Crystal record: LaSnC (P4/nmm)

LaSnC was modelled from LaSnO (P4/nmm) by replacing O by C.

Structure relaxed by r2SCAN in our DFT code. Relaxed separately: the hybrid HSE06 (our DFT code).

Computing times, on virtual CPUs of a shared AMD EPYC server
Method | k-points | One run
r2SCAN (our DFT code) | 10×10×5 | 40 s on 1 CPU
MS2 (VASP) | 10×10×5 | not given
HSE06 (our DFT code) | 8×8×4 | 46 s on 4 CPUs
HISS+SOC (our DFT code) | 8×8×4 | 4.2 min on 12 CPUs
One run is the wall time to compute the 6-atom cell from scratch, at fixed geometry with those k-points, plus any analysis of its bands, orbitals and charges, which differs between methods.

A machine-learned potential finds that this structure, once disturbed, distorts and gains at least 704 meV per atom. The formation energy's elemental references include diamond-cubic C. The plasma energy is the unscreened one, from the bands' slopes on the Fermi surface, which was sampled on a fine grid of its own, and not on the k-mesh. It is not the plasmon's energy, which is shifted by transitions between bands. Among metals that have been measured, Drude fits to optical data mostly come within 10% of such values for simple and noble metals. They are up to about 40% lower for transition metals and their compounds, and lower still for strongly correlated ones. The mean over directions is a root mean square, and can be far from the value in any one direction: here the values in the basal plane and along c differ by a factor of up to 2.0. The product ρλ of resistivity and mean free path follows from the Fermi surface alone, which was sampled on a fine grid of its own, and not on the k-mesh. It assumes one mean free path λ for all electrons, and gives neither ρ nor λ by itself. The smaller it is, the less resistivity a thin film's or wire's surfaces add. As a guide to real films it is rough: among metals that have been measured, fits to resistivity against thickness match it for some, and are larger for most, at times tenfold. The mean over directions is a harmonic one, and can be far from the value in any one direction: here the values in the basal plane and along c differ by a factor of up to 3.1. HSE06 tends to make a metal's bands too wide and its moments too large, so a GGA is often nearer to measurement.

The crystal is tetragonal (P4/nmm). Its primitive cell in POSCAR format:
LaSnC
1.0
3.9458 0 0
0 3.9458 0
0 0 9.3256
C Sn La
2 2 2
Direct
0 0 0
0.5 0.5 0
0.5 0 0.5703
0 0.5 0.4297
0.5 0 0.1602
0 0.5 0.8398

Property | Method and value
Formation energy (eV/atom) | r2SCAN gives 0.267, HSE06 gives 0.409
Volume per atom (Å³) | r2SCAN gives 24.20, HSE06 gives 23.93
Drude plasma energy (mean over directions), in eV | r2SCAN gives 5.00
Resistivity times mean free path, ρλ (mean over directions), in 10⁻¹⁶ Ω m² | r2SCAN gives 13.6

It has no band gap in r2SCAN, and the states at the Fermi level are mainly Sn p and C p. It has none in HSE06 or HISS+SOC either. GAM in the program VASP disagrees on the formation energy, giving 0.637 eV/atom.

At 0 K, PBEsol in our DFT code finds it unstable, with imaginary vibration at the zone centre (down to 43i cm⁻¹). In r2SCAN it is unstable against its elements.